Relaxed structures: Ta2MoCo9

A uniaxial stress strained Ta2MoCo9 along [0001]. Positive strain is tensile. Indices refer to the conventional cell of the ordered crystal (R-3m). The atoms and the rest of the lattice relaxed, so that the only stress is the imposed one.

Ta2MoCo9 (R-3m), -1.6% uniaxial strain along [0001], relaxed in PBEsol (VASP):
{"group": "R-3m", "cell": {"a": 5.084, "c": 18.124}, "sites": [["Co", "9e", 0, 0.5, 0], ["Co", "18h", 0.0171, 0.5085, 0.2241], ["Mo", "3a", 0, 0, 0], ["Ta", "6c", 0, 0, 0.2183]]}

Ta2MoCo9 (R-3m), -0.8% uniaxial strain along [0001], relaxed in PBEsol (VASP):
{"group": "R-3m", "cell": {"a": 5.073, "c": 18.271}, "sites": [["Co", "9e", 0, 0.5, 0], ["Co", "18h", 0.0167, 0.5083, 0.2242], ["Mo", "3a", 0, 0, 0], ["Ta", "6c", 0, 0, 0.2183]]}

Ta2MoCo9 (R-3m), +0.8% uniaxial strain along [0001], relaxed in PBEsol (VASP):
{"group": "R-3m", "cell": {"a": 5.054, "c": 18.566}, "sites": [["Co", "9e", 0, 0.5, 0], ["Co", "18h", 0.0159, 0.5079, 0.2243], ["Mo", "3a", 0, 0, 0], ["Ta", "6c", 0, 0, 0.2183]]}

Ta2MoCo9 (R-3m), +1.6% uniaxial strain along [0001], relaxed in PBEsol (VASP):
{"group": "R-3m", "cell": {"a": 5.045, "c": 18.713}, "sites": [["Co", "9e", 0, 0.5, 0], ["Co", "18h", 0.0155, 0.5077, 0.2244], ["Mo", "3a", 0, 0, 0], ["Ta", "6c", 0, 0, 0.2182]]}

Ta2MoCo9 (R-3m), +1.6% uniaxial strain along [0001], other dimensions held, relaxed in PBEsol (VASP):
{"group": "R-3m", "cell": {"a": 5.063, "c": 18.713}, "sites": [["Co", "9e", 0, 0.5, 0], ["Co", "18h", 0.0157, 0.5078, 0.2244], ["Mo", "3a", 0, 0, 0], ["Ta", "6c", 0, 0, 0.2182]]}
